Relaxed structures: Zn6S3SeTe2

In Zn6S3SeTe2, every Zn atom was replaced by Cd or Hg. Each began in the structure of Zn6S3SeTe2, and the atoms and the lattice relaxed within its symmetry.

Zn6S3SeTe2 (P3m1), relaxed in r2SCAN (our DFT code):
{"group": "P3m1", "cell": {"a": 4.019, "c": 19.704}, "sites": [["S", "1b", "1/3", "2/3", 0.1293], ["S", "1c", "2/3", "1/3", 0.2823], ["S", "1c", "2/3", "1/3", 0.9757], ["Se", "1a", 0, 0, 0.4411], ["Te", "1a", 0, 0, 0.8033], ["Te", "1b", "1/3", "2/3", 0.6164], ["Zn", "1a", 0, 0, 0.3164], ["Zn", "1a", 0, 0, 0.671], ["Zn", "1b", "1/3", "2/3", 0.0104], ["Zn", "1b", "1/3", "2/3", 0.4826], ["Zn", "1c", "2/3", "1/3", 0.1636], ["Zn", "1c", "2/3", "1/3", 0.858]]}

Zn6S3SeTe2 (P3m1), relaxed in PBEsol (our DFT code):
{"group": "P3m1", "cell": {"a": 3.99, "c": 19.586}, "sites": [["S", "1b", "1/3", "2/3", 0.1294], ["S", "1c", "2/3", "1/3", 0.2823], ["S", "1c", "2/3", "1/3", 0.9759], ["Se", "1a", 0, 0, 0.4409], ["Te", "1a", 0, 0, 0.8032], ["Te", "1b", "1/3", "2/3", 0.6162], ["Zn", "1a", 0, 0, 0.3161], ["Zn", "1a", 0, 0, 0.6711], ["Zn", "1b", "1/3", "2/3", 0.0104], ["Zn", "1b", "1/3", "2/3", 0.4826], ["Zn", "1c", "2/3", "1/3", 0.1635], ["Zn", "1c", "2/3", "1/3", 0.8583]]}

Zn6S3SeTe2 (P3m1), relaxed in r2SCAN+rVV10 (our DFT code):
{"group": "P3m1", "cell": {"a": 4.0, "c": 19.621}, "sites": [["S", "1b", "1/3", "2/3", 0.1294], ["S", "1c", "2/3", "1/3", 0.2824], ["S", "1c", "2/3", "1/3", 0.9759], ["Se", "1a", 0, 0, 0.441], ["Te", "1a", 0, 0, 0.8032], ["Te", "1b", "1/3", "2/3", 0.6162], ["Zn", "1a", 0, 0, 0.3162], ["Zn", "1a", 0, 0, 0.6711], ["Zn", "1b", "1/3", "2/3", 0.0104], ["Zn", "1b", "1/3", "2/3", 0.4825], ["Zn", "1c", "2/3", "1/3", 0.1636], ["Zn", "1c", "2/3", "1/3", 0.8581]]}

Zn6S3SeTe2 (P3m1), relaxed in HSE06 (our DFT code):
{"group": "P3m1", "cell": {"a": 4.042, "c": 19.827}, "sites": [["S", "1b", "1/3", "2/3", 0.1293], ["S", "1c", "2/3", "1/3", 0.2823], ["S", "1c", "2/3", "1/3", 0.9756], ["Se", "1a", 0, 0, 0.4413], ["Te", "1a", 0, 0, 0.8032], ["Te", "1b", "1/3", "2/3", 0.6165], ["Zn", "1a", 0, 0, 0.3166], ["Zn", "1a", 0, 0, 0.6708], ["Zn", "1b", "1/3", "2/3", 0.0104], ["Zn", "1b", "1/3", "2/3", 0.4827], ["Zn", "1c", "2/3", "1/3", 0.1636], ["Zn", "1c", "2/3", "1/3", 0.8578]]}

Zn6S3SeTe2 (P3m1), relaxed in LDA (CP2K):
{"group": "P3m1", "cell": {"a": 3.958, "c": 19.43}, "sites": [["S", "1b", "1/3", "2/3", 0.1296], ["S", "1c", "2/3", "1/3", 0.2822], ["S", "1c", "2/3", "1/3", 0.9764], ["Se", "1a", 0, 0, 0.4405], ["Te", "1a", 0, 0, 0.8035], ["Te", "1b", "1/3", "2/3", 0.616], ["Zn", "1a", 0, 0, 0.3157], ["Zn", "1a", 0, 0, 0.6713], ["Zn", "1b", "1/3", "2/3", 0.0105], ["Zn", "1b", "1/3", "2/3", 0.4822], ["Zn", "1c", "2/3", "1/3", 0.1634], ["Zn", "1c", "2/3", "1/3", 0.8588]]}

Cd6S3SeTe2 (P3m1), relaxed in r2SCAN (our DFT code):
{"group": "P3m1", "cell": {"a": 4.346, "c": 21.3}, "sites": [["Cd", "1a", 0, 0, 0.3162], ["Cd", "1a", 0, 0, 0.6708], ["Cd", "1b", "1/3", "2/3", 0.0103], ["Cd", "1b", "1/3", "2/3", 0.4827], ["Cd", "1c", "2/3", "1/3", 0.1629], ["Cd", "1c", "2/3", "1/3", 0.8578], ["S", "1b", "1/3", "2/3", 0.13], ["S", "1c", "2/3", "1/3", 0.2828], ["S", "1c", "2/3", "1/3", 0.9769], ["Se", "1a", 0, 0, 0.4411], ["Te", "1a", 0, 0, 0.8027], ["Te", "1b", "1/3", "2/3", 0.6157]]}

Cd6S3SeTe2 (P3m1), relaxed in PBEsol (our DFT code):
{"group": "P3m1", "cell": {"a": 4.299, "c": 21.155}, "sites": [["Cd", "1a", 0, 0, 0.3159], ["Cd", "1a", 0, 0, 0.6712], ["Cd", "1b", "1/3", "2/3", 0.0105], ["Cd", "1b", "1/3", "2/3", 0.4825], ["Cd", "1c", "2/3", "1/3", 0.1631], ["Cd", "1c", "2/3", "1/3", 0.8582], ["S", "1b", "1/3", "2/3", 0.13], ["S", "1c", "2/3", "1/3", 0.2829], ["S", "1c", "2/3", "1/3", 0.9767], ["Se", "1a", 0, 0, 0.441], ["Te", "1a", 0, 0, 0.8024], ["Te", "1b", "1/3", "2/3", 0.6155]]}

Cd6S3SeTe2 (P3m1), relaxed in r2SCAN+rVV10 (our DFT code):
{"group": "P3m1", "cell": {"a": 4.321, "c": 21.187}, "sites": [["Cd", "1a", 0, 0, 0.3159], ["Cd", "1a", 0, 0, 0.6709], ["Cd", "1b", "1/3", "2/3", 0.0103], ["Cd", "1b", "1/3", "2/3", 0.4825], ["Cd", "1c", "2/3", "1/3", 0.1628], ["Cd", "1c", "2/3", "1/3", 0.8581], ["S", "1b", "1/3", "2/3", 0.1302], ["S", "1c", "2/3", "1/3", 0.2829], ["S", "1c", "2/3", "1/3", 0.9773], ["Se", "1a", 0, 0, 0.4409], ["Te", "1a", 0, 0, 0.8027], ["Te", "1b", "1/3", "2/3", 0.6154]]}

Cd6S3SeTe2 (P3m1), relaxed in HSE06 (our DFT code):
{"group": "P3m1", "cell": {"a": 4.349, "c": 21.348}, "sites": [["Cd", "1a", 0, 0, 0.3167], ["Cd", "1a", 0, 0, 0.6707], ["Cd", "1b", "1/3", "2/3", 0.0102], ["Cd", "1b", "1/3", "2/3", 0.4832], ["Cd", "1c", "2/3", "1/3", 0.1631], ["Cd", "1c", "2/3", "1/3", 0.8572], ["S", "1b", "1/3", "2/3", 0.1297], ["S", "1c", "2/3", "1/3", 0.2828], ["S", "1c", "2/3", "1/3", 0.9762], ["Se", "1a", 0, 0, 0.4416], ["Te", "1a", 0, 0, 0.8025], ["Te", "1b", "1/3", "2/3", 0.616]]}

Cd6S3SeTe2 (P3m1), relaxed in LDA (CP2K):
{"group": "P3m1", "cell": {"a": 4.279, "c": 21.036}, "sites": [["Cd", "1a", 0, 0, 0.3164], ["Cd", "1a", 0, 0, 0.671], ["Cd", "1b", "1/3", "2/3", 0.0103], ["Cd", "1b", "1/3", "2/3", 0.4824], ["Cd", "1c", "2/3", "1/3", 0.1633], ["Cd", "1c", "2/3", "1/3", 0.8578], ["S", "1b", "1/3", "2/3", 0.13], ["S", "1c", "2/3", "1/3", 0.2833], ["S", "1c", "2/3", "1/3", 0.9765], ["Se", "1a", 0, 0, 0.4413], ["Te", "1a", 0, 0, 0.8022], ["Te", "1b", "1/3", "2/3", 0.6154]]}

Hg6S3SeTe2 (P3m1), relaxed in r2SCAN (our DFT code):
{"group": "P3m1", "cell": {"a": 4.371, "c": 21.474}, "sites": [["Hg", "1a", 0, 0, 0.3165], ["Hg", "1a", 0, 0, 0.6717], ["Hg", "1b", "1/3", "2/3", 0.0095], ["Hg", "1b", "1/3", "2/3", 0.4841], ["Hg", "1c", "2/3", "1/3", 0.1632], ["Hg", "1c", "2/3", "1/3", 0.8569], ["S", "1b", "1/3", "2/3", 0.1295], ["S", "1c", "2/3", "1/3", 0.2833], ["S", "1c", "2/3", "1/3", 0.9753], ["Se", "1a", 0, 0, 0.4419], ["Te", "1a", 0, 0, 0.8018], ["Te", "1b", "1/3", "2/3", 0.6164]]}

Hg6S3SeTe2 (P3m1), relaxed in PBEsol (our DFT code):
{"group": "P3m1", "cell": {"a": 4.329, "c": 21.299}, "sites": [["Hg", "1a", 0, 0, 0.3163], ["Hg", "1a", 0, 0, 0.6719], ["Hg", "1b", "1/3", "2/3", 0.0093], ["Hg", "1b", "1/3", "2/3", 0.4841], ["Hg", "1c", "2/3", "1/3", 0.1629], ["Hg", "1c", "2/3", "1/3", 0.8573], ["S", "1b", "1/3", "2/3", 0.1295], ["S", "1c", "2/3", "1/3", 0.2832], ["S", "1c", "2/3", "1/3", 0.9754], ["Se", "1a", 0, 0, 0.4418], ["Te", "1a", 0, 0, 0.8017], ["Te", "1b", "1/3", "2/3", 0.6164]]}

Hg6S3SeTe2 (P3m1), relaxed in r2SCAN+rVV10 (our DFT code):
{"group": "P3m1", "cell": {"a": 4.342, "c": 21.342}, "sites": [["Hg", "1a", 0, 0, 0.3161], ["Hg", "1a", 0, 0, 0.6719], ["Hg", "1b", "1/3", "2/3", 0.0094], ["Hg", "1b", "1/3", "2/3", 0.4839], ["Hg", "1c", "2/3", "1/3", 0.163], ["Hg", "1c", "2/3", "1/3", 0.8573], ["S", "1b", "1/3", "2/3", 0.1297], ["S", "1c", "2/3", "1/3", 0.2834], ["S", "1c", "2/3", "1/3", 0.9758], ["Se", "1a", 0, 0, 0.4416], ["Te", "1a", 0, 0, 0.8018], ["Te", "1b", "1/3", "2/3", 0.6161]]}

Hg6S3SeTe2 (P3m1), relaxed in LDA (CP2K):
{"group": "P3m1", "cell": {"a": 4.3, "c": 21.141}, "sites": [["Hg", "1a", 0, 0, 0.3156], ["Hg", "1a", 0, 0, 0.672], ["Hg", "1b", "1/3", "2/3", 0.0095], ["Hg", "1b", "1/3", "2/3", 0.483], ["Hg", "1c", "2/3", "1/3", 0.1626], ["Hg", "1c", "2/3", "1/3", 0.8585], ["S", "1b", "1/3", "2/3", 0.13], ["S", "1c", "2/3", "1/3", 0.2831], ["S", "1c", "2/3", "1/3", 0.9765], ["Se", "1a", 0, 0, 0.4412], ["Te", "1a", 0, 0, 0.8022], ["Te", "1b", "1/3", "2/3", 0.6158]]}
